Computed properties of Ca2LaPt2PdCd3 (Amm2)

Ca2LaPt2PdCd3 was derived from Ca2LaPt2PdSn3 (Amm2) by replacing Sn by Cd.

How was it computed?
We optimised the atoms and lattice with plane-wave PBEsol, keeping the symmetry. For comparison we relaxed it with the hybrid HSE06, the machine-learned potential PET-OMat-S and r2SCAN.

Computing times, on virtual CPUs of a shared AMD EPYC server
Method | k-points | One run
PBEsol | 8×5×5 | 91 s on 1 CPU
r2SCAN | 8×5×5 | 99 s on 1 CPU
HSE06 | 8×5×5 | 1.7 min on 8 CPUs
PET-OMat-S | n/a | under 1 s on 1 CPU
One run is the wall time to compute the 9-atom cell from scratch, at fixed geometry with those k-points, plus any analysis of its bands, orbitals and charges, which differs between methods.

PBEsol: This metal's shear constants change too much with the k-mesh or smearing to give. HSE06 tends to make a metal's bands too wide and its moments too large, so a GGA is often nearer to measurement. The density of states is a broadened average over interpolated bands, and can be 20% or more from the value at the Fermi level itself.

Where are the atoms?
The crystal is orthorhombic (Amm2). Its primitive cell in extended XYZ format, in Å:
9
Lattice="4.1023 0 0 0 6.4103 3.7682 0 -6.4103 3.7682" pbc="T T T"
Ca 0 -3.781 3.78
Ca 0 3.781 3.78
Pd 0 0 5.952
Cd 2.051 0 0.253
Cd 2.051 1.662 5.102
Cd 2.051 -1.662 5.102
La 0 0 2.885
Pt 2.051 2.068 2.261
Pt 2.051 -2.068 2.261

What does the calculation predict?
Property | Method and value
Formation energy (eV/atom) | PBEsol gives −0.717, HSE06 gives −0.819, PET-OMat-S gives −0.759, r2SCAN gives −0.806
Volume per atom (Å³) | PBEsol gives 22.02, HSE06 gives 23.06, PET-OMat-S gives 23.28, r2SCAN gives 22.71
Bulk modulus (GPa) | PBEsol gives 79, PET-OMat-S gives 68, r2SCAN gives 76
Density of states at E_F (states/eV per atom) | PBEsol gives 0.49, HSE06 gives 0.41, r2SCAN gives 0.47
Highest phonon at Γ (cm⁻¹) | PBEsol gives 189, PET-OMat-S gives 176, r2SCAN gives 188

It has no band gap in PBEsol. It has none in HSE06 either.

What is known of its stability?
At 0 K, PBEsol finds no imaginary vibration at the zone centre.